Relaxed structures: LaPdZnGe2

In LaPdZnGe2, one Zn atom in 5 was replaced by Ni, Ga or In. All runs used one cell of 25 atoms, in which the atoms and the lattice relaxed.

LaPdZnGe2 (I-4m2), relaxed in optPBE-vdW (VASP):
{"group": "I-4m2", "cell": {"a": 4.309, "c": 10.751}, "sites": [["Ge", "4e", 0, 0, 0.3817], ["La", "2a", 0, 0, 0], ["Pd", "2d", 0, 0.5, 0.75], ["Zn", "2c", 0, 0.5, 0.25]]}

LaPdZnGe2 (I-4m2), relaxed in HSE06 (our DFT code):
{"group": "I-4m2", "cell": {"a": 4.26, "c": 10.654}, "sites": [["Ge", "4e", 0, 0, 0.3821], ["La", "2a", 0, 0, 0], ["Pd", "2d", 0, 0.5, 0.75], ["Zn", "2c", 0, 0.5, 0.25]]}

Ni substituting for Zn in LaPdZnGe2 (I-4m2), 1 in 5, relaxed in r2SCAN (our DFT code):
{"group": "I-4", "cell": {"a": 9.541, "c": 10.53}, "sites": [["Ge", "4e", 0, 0, 0.3799], ["Ge", "8g", 0.0944, 0.3082, 0.8712], ["Ge", "8g", 0.0986, 0.3016, 0.1123], ["La", "2a", 0, 0, 0], ["La", "8g", 0.1001, 0.2997, 0.5037], ["Ni", "2d", 0, 0.5, 0.75], ["Pd", "2c", 0, 0.5, 0.25], ["Pd", "8g", 0.1053, 0.8028, 0.7514], ["Zn", "8g", 0.0994, 0.7953, 0.2481]]}

Ni substituting for Zn in LaPdZnGe2 (I-4m2), 1 in 5, relaxed in PBEsol (our DFT code):
{"group": "I-4", "cell": {"a": 9.436, "c": 10.47}, "sites": [["Ge", "4e", 0, 0, 0.3802], ["Ge", "8g", 0.0946, 0.3088, 0.8722], ["Ge", "8g", 0.099, 0.3015, 0.1126], ["La", "2a", 0, 0, 0], ["La", "8g", 0.1003, 0.2995, 0.503], ["Ni", "2d", 0, 0.5, 0.75], ["Pd", "2c", 0, 0.5, 0.25], ["Pd", "8g", 0.1044, 0.8028, 0.7514], ["Zn", "8g", 0.0998, 0.7961, 0.2478]]}

Ni substituting for Zn in LaPdZnGe2 (I-4m2), 1 in 5, relaxed in optPBE-vdW (VASP):
{"group": "I-4", "cell": {"a": 9.644, "c": 10.633}, "sites": [["Ge", "4e", 0, 0, 0.3803], ["Ge", "8g", 0.0941, 0.3081, 0.8706], ["Ge", "8g", 0.0991, 0.3021, 0.1109], ["La", "2a", 0, 0, 0], ["La", "8g", 0.1, 0.2998, 0.5042], ["Ni", "2d", 0, 0.5, 0.75], ["Pd", "2c", 0, 0.5, 0.25], ["Pd", "8g", 0.106, 0.8037, 0.7515], ["Zn", "8g", 0.0988, 0.7949, 0.2475]]}

Ni substituting for Zn in LaPdZnGe2 (I-4m2), 1 in 5, relaxed in HSE06 (our DFT code):
{"group": "I-4", "cell": {"a": 9.522, "c": 10.557}, "sites": [["Ge", "4e", 0, 0, 0.3811], ["Ge", "8g", 0.0937, 0.3093, 0.8704], ["Ge", "8g", 0.0985, 0.302, 0.1096], ["La", "2a", 0, 0, 0], ["La", "8g", 0.1, 0.2994, 0.5047], ["Ni", "2d", 0, 0.5, 0.75], ["Pd", "2c", 0, 0.5, 0.25], ["Pd", "8g", 0.1064, 0.8045, 0.7517], ["Zn", "8g", 0.0988, 0.7943, 0.248]]}

Ga substituting for Zn in LaPdZnGe2 (I-4m2), 1 in 5, relaxed in r2SCAN (our DFT code):
{"group": "I-4", "cell": {"a": 9.557, "c": 10.619}, "sites": [["Ga", "2d", 0, 0.5, 0.75], ["Ge", "4e", 0, 0, 0.3812], ["Ge", "8g", 0.099, 0.3011, 0.1185], ["Ge", "8g", 0.101, 0.2966, 0.8808], ["La", "2a", 0, 0, 0], ["La", "8g", 0.0999, 0.2995, 0.5001], ["Pd", "2c", 0, 0.5, 0.25], ["Pd", "8g", 0.1015, 0.8009, 0.7502], ["Zn", "8g", 0.0983, 0.7989, 0.2519]]}

Ga substituting for Zn in LaPdZnGe2 (I-4m2), 1 in 5, relaxed in PBEsol (our DFT code):
{"group": "I-4", "cell": {"a": 9.45, "c": 10.563}, "sites": [["Ga", "2d", 0, 0.5, 0.75], ["Ge", "4e", 0, 0, 0.3814], ["Ge", "8g", 0.0991, 0.3007, 0.1188], ["Ge", "8g", 0.1015, 0.2962, 0.8815], ["La", "2a", 0, 0, 0], ["La", "8g", 0.0998, 0.2998, 0.5001], ["Pd", "2c", 0, 0.5, 0.25], ["Pd", "8g", 0.1009, 0.8005, 0.75], ["Zn", "8g", 0.0986, 0.7992, 0.252]]}

Ga substituting for Zn in LaPdZnGe2 (I-4m2), 1 in 5, relaxed in optPBE-vdW (VASP):
{"group": "I-4", "cell": {"a": 9.654, "c": 10.75}, "sites": [["Ga", "2d", 0, 0.5, 0.75], ["Ge", "4e", 0, 0, 0.3816], ["Ge", "8g", 0.0989, 0.3012, 0.1177], ["Ge", "8g", 0.1011, 0.296, 0.8809], ["La", "2a", 0, 0, 0], ["La", "8g", 0.0998, 0.2995, 0.5004], ["Pd", "2c", 0, 0.5, 0.25], ["Pd", "8g", 0.1018, 0.8011, 0.7501], ["Zn", "8g", 0.0979, 0.7985, 0.2522]]}

Ga substituting for Zn in LaPdZnGe2 (I-4m2), 1 in 5, relaxed in HSE06 (our DFT code):
{"group": "I-4", "cell": {"a": 9.539, "c": 10.642}, "sites": [["Ga", "2d", 0, 0.5, 0.75], ["Ge", "4e", 0, 0, 0.3821], ["Ge", "8g", 0.0988, 0.301, 0.1176], ["Ge", "8g", 0.1009, 0.2972, 0.8817], ["La", "2a", 0, 0, 0], ["La", "8g", 0.0999, 0.2995, 0.4999], ["Pd", "2c", 0, 0.5, 0.25], ["Pd", "8g", 0.1012, 0.8006, 0.7503], ["Zn", "8g", 0.0989, 0.7991, 0.2518]]}

In substituting for Zn in LaPdZnGe2 (I-4m2), 1 in 5, relaxed in r2SCAN (our DFT code):
{"group": "I-4", "cell": {"a": 9.585, "c": 10.707}, "sites": [["Ge", "4e", 0, 0, 0.3819], ["Ge", "8g", 0.101, 0.2995, 0.123], ["Ge", "8g", 0.1052, 0.2902, 0.8881], ["In", "2d", 0, 0.5, 0.75], ["La", "2a", 0, 0, 0], ["La", "8g", 0.0996, 0.2994, 0.4962], ["Pd", "2c", 0, 0.5, 0.25], ["Pd", "8g", 0.0977, 0.7982, 0.7496], ["Zn", "8g", 0.0985, 0.8022, 0.2524]]}

In substituting for Zn in LaPdZnGe2 (I-4m2), 1 in 5, relaxed in PBEsol (our DFT code):
{"group": "I-4", "cell": {"a": 9.479, "c": 10.644}, "sites": [["Ge", "4e", 0, 0, 0.3821], ["Ge", "8g", 0.1008, 0.2994, 0.1226], ["Ge", "8g", 0.1056, 0.2894, 0.8879], ["In", "2d", 0, 0.5, 0.75], ["La", "2a", 0, 0, 0], ["La", "8g", 0.0994, 0.2997, 0.4968], ["Pd", "2c", 0, 0.5, 0.25], ["Pd", "8g", 0.098, 0.7985, 0.7495], ["Zn", "8g", 0.0982, 0.8018, 0.2528]]}

In substituting for Zn in LaPdZnGe2 (I-4m2), 1 in 5, relaxed in optPBE-vdW (VASP):
{"group": "I-4", "cell": {"a": 9.68, "c": 10.844}, "sites": [["Ge", "4e", 0, 0, 0.3825], ["Ge", "8g", 0.1006, 0.2994, 0.1225], ["Ge", "8g", 0.1056, 0.2894, 0.8884], ["In", "2d", 0, 0.5, 0.75], ["La", "2a", 0, 0, 0], ["La", "8g", 0.0994, 0.2998, 0.4966], ["Pd", "2c", 0, 0.5, 0.25], ["Pd", "8g", 0.0978, 0.7983, 0.7496], ["Zn", "8g", 0.0983, 0.802, 0.2531]]}

In substituting for Zn in LaPdZnGe2 (I-4m2), 1 in 5, relaxed in HSE06 (our DFT code):
{"group": "I-4", "cell": {"a": 9.567, "c": 10.728}, "sites": [["Ge", "4e", 0, 0, 0.3828], ["Ge", "8g", 0.1005, 0.2998, 0.1215], ["Ge", "8g", 0.1045, 0.2909, 0.8883], ["In", "2d", 0, 0.5, 0.75], ["La", "2a", 0, 0, 0], ["La", "8g", 0.0997, 0.2993, 0.4966], ["Pd", "2c", 0, 0.5, 0.25], ["Pd", "8g", 0.0985, 0.7986, 0.7497], ["Zn", "8g", 0.0988, 0.8019, 0.2523]]}
